Relaxed structures: PbHfO3

In PbHfO3, a fraction x of the Pb atoms was replaced by Sn. Every composition used one cell of 10 atoms with 2 of these sites, and the atoms and the lattice relaxed.

SnPbHf2O6 (R3m), relaxed in PBEsol:
{"group": "R3m", "cell": {"a": 5.837, "c": 14.488}, "sites": [["Hf", "3a", 0, 0, 0.2702], ["Hf", "3a", 0, 0, 0.7663], ["O", "9b", 0.0172, 0.5086, 0.035], ["O", "9b", 0.0233, 0.5116, 0.5382], ["Pb", "3a", 0, 0, 0.4937], ["Sn", "3a", 0, 0, 0.9832]]}
